Relaxed structures: InGa4AlP6

One point defect at a time was put into InGa4AlP6: P vacancy (site 1 of 6); Ga vacancy (site 1 of 4); In-on-Ga antisite (site 2 of 4). The perfect cell has 36 atoms. Its lattice was held, and the atoms relaxed.

A neutral P vacancy (site 1 of 6) in InGa4AlP6 (P3m1), 36-atom cell, spin-polarized, relaxed in PBE (VASP):
{"group": "P31m", "cell": {"a": 6.812, "c": 19.472}, "sites": [["Al", "1a", 0, 0, 0.4917], ["Al", "2b", "1/3", "2/3", 0.4971], ["Ga", "1a", 0, 0, 0.1666], ["Ga", "1a", 0, 0, 0.8391], ["Ga", "2b", "1/3", "2/3", 0.1661], ["Ga", "2b", "1/3", "2/3", 0.8365], ["Ga", "3c", 0, 0.665, 0.3307], ["Ga", "3c", 0, 0.6668, 0.002], ["In", "3c", 0, 0.719, 0.6691], ["P", "1a", 0, 0, 0.0428], ["P", "1a", 0, 0, 0.3693], ["P", "2b", "1/3", "2/3", 0.0424], ["P", "2b", "1/3", "2/3", 0.3729], ["P", "2b", "1/3", "2/3", 0.7143], ["P", "3c", 0, 0.6648, 0.8778], ["P", "3c", 0, 0.6658, 0.2069], ["P", "3c", 0, 0.6711, 0.5349]]}

A neutral Ga vacancy (site 1 of 4) in InGa4AlP6 (P3m1), 36-atom cell, spin-polarized, relaxed in PBE (VASP):
{"group": "P31m", "cell": {"a": 6.812, "c": 19.472}, "sites": [["Al", "1a", 0, 0, 0.4928], ["Al", "2b", "1/3", "2/3", 0.4957], ["Ga", "1a", 0, 0, 0.1648], ["Ga", "2b", "1/3", "2/3", 0.1647], ["Ga", "2b", "1/3", "2/3", 0.8393], ["Ga", "3c", 0, 0.6657, 0.3296], ["Ga", "3c", 0, 0.6671, 0.9987], ["In", "3c", 0, 0.6897, 0.6682], ["P", "1a", 0, 0, 0.0418], ["P", "1a", 0, 0, 0.3697], ["P", "1a", 0, 0, 0.7415], ["P", "2b", "1/3", "2/3", 0.041], ["P", "2b", "1/3", "2/3", 0.3716], ["P", "2b", "1/3", "2/3", 0.7167], ["P", "3c", 0, 0.6662, 0.2059], ["P", "3c", 0, 0.6694, 0.5347], ["P", "3c", 0, 0.6723, 0.8767]]}

A neutral In-on-Ga antisite (site 2 of 4) in InGa4AlP6 (P3m1), 36-atom cell, relaxed in PBE (VASP):
{"group": "P31m", "cell": {"a": 6.812, "c": 19.472}, "sites": [["Al", "3c", 0, 0.3372, 0.4955], ["Ga", "1a", 0, 0, 0.0032], ["Ga", "2b", "1/3", "2/3", 0.0016], ["Ga", "2b", "1/3", "2/3", 0.3296], ["Ga", "3c", 0, 0.3322, 0.8398], ["Ga", "3c", 0, 0.3358, 0.1647], ["In", "1a", 0, 0, 0.3308], ["In", "1a", 0, 0, 0.6639], ["In", "2b", "1/3", "2/3", 0.667], ["P", "1a", 0, 0, 0.2004], ["P", "1a", 0, 0, 0.5319], ["P", "1a", 0, 0, 0.8804], ["P", "2b", "1/3", "2/3", 0.2066], ["P", "2b", "1/3", "2/3", 0.5357], ["P", "2b", "1/3", "2/3", 0.879], ["P", "3c", 0, 0.3312, 0.718], ["P", "3c", 0, 0.3351, 0.0421], ["P", "3c", 0, 0.3528, 0.3734]]}
